Computed properties of BeZn6Te7 (R3)

BeZn6Te7 was derived from BeHg6Te7 (R3; itself made from HgTe by substitution) by replacing Hg by Zn.

How was it computed?
We optimised the atoms and lattice with plane-wave PBEsol in GPAW, keeping the symmetry. For comparison we relaxed it with the hybrid HSE06 (VASP) and the machine-learned potential PET-OMAD-S.

Computing times, on virtual CPUs of a shared Intel Xeon server
Method | k-points | One run
PBEsol (GPAW) | 3×3×3 | 5.4 min on 2 CPUs
r2SCAN-L (VASP) | 3×3×3 | not given
HSEsol (VASP) | 2×2×2 | not given
HSE06 (VASP) | 2×2×2 | not given
PET-OMAD-S | n/a | under 1 s on 1 CPU
One run is the wall time to compute the 14-atom cell from scratch, at fixed geometry with those k-points, plus any analysis of its bands, orbitals and charges, which differs between methods. Semilocal runs correct the energies, forces and stresses of HSE06 (VASP) for a coarse k-mesh, and a single run's time leaves them out.

Spin-orbit coupling is left out of the properties listed below, though the crystal holds Te. The HSE06 k-mesh is coarse, which can put its gap about 0.1 eV off.

Where are the atoms?
The crystal is trigonal (R3). Its primitive cell in extended XYZ format, in Å:
14
Lattice="5.6034 3.2351 3.4596 -5.6034 3.2351 3.4596 0 -6.4703 3.4596" pbc="T T T"
Be 0 0 5.922
Te 3.215 2.751 3.358
Te -3.99 1.409 3.358
Te 0 0 3.475
Te -1.499 1.766 6.727
Te 2.279 0.415 6.727
Te 0.775 -4.16 3.358
Te -0.78 -2.181 6.727
Zn -2.399 -0.485 2.517
Zn 1.62 -1.835 2.517
Zn 3.983 -1.4 5.888
Zn -3.204 -2.75 5.888
Zn 0.78 2.32 2.517
Zn -0.779 4.149 5.888

What is known of its stability?
At 0 K, PBEsol finds no imaginary vibration at the zone centre.

What does the calculation predict?
Property | PBEsol | HSE06 | PET-OMAD-S
Band gap (eV) | 1.57 | 2.45 | n/a
Formation energy (eV/atom) | −0.391 | −0.590 | −0.393
Volume per atom (Å³) | 26.88 | 27.92 | 27.07
Bulk modulus (GPa) | 52 | n/a | 50

In PBEsol the gap is direct; the valence edge is mainly Te p; the conduction edge is mainly Zn s and Te s.

What has been measured?
The measured bulk modulus is 52.85 GPa (Elmahjoubi et al., 2023; on samples of about this composition whose sites are disordered), while PBEsol gives 52 GPa.